Computed properties of HfZr3Pd2 (P4mm)

The starting structure is a calculated one from the Open Quantum Materials Database.

How was it computed?
The geometry is from r2SCAN (VASP, 450 eV cutoff) under symmetry constraints. Single-point runs followed with the hybrid HSE06 (VASP). Values from PBEsol (VASP) and the machine-learned potential PET-MAD-S 1.6 follow a separate relaxation.

Computing times, on virtual CPUs of a shared AMD EPYC server
Method | k-points | One run
r2SCAN (VASP) | 12×12×4 | not given
r2SCAN (GPAW) | 12×12×4 | 5.5 min on 8 CPUs
PBEsol (VASP) | 12×12×4 | not given
MS-PBEl (VASP) | 12×12×4 | not given
r2SCAN+rVV10 (VASP) | 12×12×4 | not given
HSE06 (VASP) | 12×12×4 | not given
PET-MAD-S 1.6 | n/a | under 1 s on 1 CPU
One run is the wall time to compute the 6-atom cell from scratch, at fixed geometry with those k-points, plus any analysis of its bands, orbitals and charges, which differs between methods. HSE06 (VASP) takes its exact exchange from every second k-point along each axis.

HSE06 tends to make a metal's bands too wide and its moments too large, so a GGA is often nearer to measurement. The density of states is a broadened average over interpolated bands, and can be 20% or more from the value at the Fermi level itself.

Where are the atoms?
The crystal is tetragonal (P4mm). Its primitive cell in extended XYZ format, in Å:
6
Lattice="3.316 0 0 0 -3.316 0 0 0 -10.8103" pbc="T T T"
Zr 0 0 -7.441
Zr 1.658 -1.658 -5.407
Zr 1.658 -1.658 -1.988
Pd 0 0 -3.72
Pd 1.658 -1.658 -9.187
Hf 0 0 -10.807

What does the calculation predict?
Property | Method and value
Formation energy (eV/atom) | r2SCAN gives −0.513, PBEsol gives −0.504, PET-MAD-S 1.6 gives −0.499
Volume per atom (Å³) | r2SCAN gives 19.81, PBEsol gives 19.24, PET-MAD-S 1.6 gives 19.95
Bulk modulus (GPa) | PBEsol gives 139, PET-MAD-S 1.6 gives 103
Density of states at E_F (states/eV per atom) | r2SCAN gives 0.66, HSE06 gives 0.52, PBEsol gives 0.69
Shear modulus (GPa) | PBEsol gives 55, PET-MAD-S 1.6 gives 33
Debye temperature from elasticity (K) | PBEsol gives 298, PET-MAD-S 1.6 gives 233

It has no band gap in r2SCAN, and the states at the Fermi level are mainly Zr d and Pd d. It has none in HSE06 either.

What is known of its stability?
At 0 K, PBEsol finds no imaginary vibration at the zone centre.